Crystal record: HfTiO2 (R-3m)

The starting structure is that of TiN (Fm-3m), with half of the Ti replaced by Hf and N replaced by O in one ordered arrangement.

PBEsol: plane-wave DFT (VASP), gave the structure

Computing times, on virtual CPUs of a shared server
Method | k-points | One run
PBEsol (VASP) | 15×15×15 | 2.4 min on 1 CPU
r2SCAN (VASP) | 15×15×15 | 4.5 min on 2 CPUs
One run is the wall time to compute the 4-atom cell from scratch, at fixed geometry with those k-points, plus any analysis of its bands, orbitals and charges, which differs between methods.

A machine-learned potential finds that this structure, once disturbed, distorts and gains at least 247 meV per atom. The Fermi velocity is from interpolated bands, which at times puts it 10 to 20% too low. The density of states is a broadened average over interpolated bands, and can be 20% or more from the value at the Fermi level itself.

The crystal is trigonal (R-3m). Its primitive cell in extended XYZ format, in Å:
4
Lattice="-1.4472 2.5067 0 1.4472 2.5067 0 -1.4472 -0.8356 -5.764" pbc="T T T"
O -1.447 2.507 -4.429
O 0 1.671 -1.335
Ti 0 0 0
Hf -1.447 0.836 -2.882

Method | Formation energy (eV/atom) | Volume per atom (Å³) | Density of states at E_F (states/eV per atom) | Mean Fermi velocity (10⁵ m/s)
PBEsol | −2.363 | 10.46 | 0.62 | 4.1

It has no band gap in PBEsol, and the states at the Fermi level are mainly Ti d and Hf d. The machine-learned potential MACE-MPA-0 has no result, as it relaxes the crystal to another structure.